Orthorhombic GeWO5 from first principles

GeWO5 was modelled from SnWO5 (Pmc21; itself made from Ta2O5 by substitution) by replacing Sn by Ge.

PBE: plane-wave DFT (VASP), gave the structure
SevenNet-0: machine-learned potential, relaxed for itself

Computing times, on virtual CPUs of a shared server
Method | k-points | One run
PBE (VASP) | 7×4×2 | 4.3 min on 2 CPUs
SevenNet-0 | n/a | under 1 s on 1 CPU
One run is the wall time to compute the 14-atom cell from scratch, at fixed geometry with those k-points, plus any analysis of its bands, orbitals and charges, which differs between methods.

An atom moved by 1.0 Å as the cell relaxed, so its bonds may not be those that it was built with. Spin-orbit coupling is left out of the properties listed below, though the crystal holds W.

Orthorhombic, Pmc21 (No. 26), with a = 3.363 Å, b = 6.546 Å, c = 9.451 Å
O 2a (0, 0.091, 0.384), 2a (0, 0.619, 0.262), 2b (1/2, 0.090, 0.698), 2b (1/2, 0.335, 0.186), 2b (1/2, 0.368, 0.485)
Ge 2b (1/2, 0.135, 0.314)
W 2b (1/2, 0.628, 0.171)

Ge has 5 O at 1.78 to 2.22 Å; W has 5 O at 1.76 to 1.92 Å.

Band gap (eV): PBE gives 2.22
Formation energy (eV/atom): PBE gives −1.756
Volume per atom (Å³): PBE gives 14.86, SevenNet-0 gives 14.92
Bulk modulus (GPa): SevenNet-0 gives 34
Harmonic-mean electron mass (m_e): PBE gives 0.652

In PBE the gap is indirect; the valence edge is mainly O p; the conduction edge is mainly W d and Ge s.

At 0 K, SevenNet-0 finds no imaginary vibration in a supercell of 28 atoms.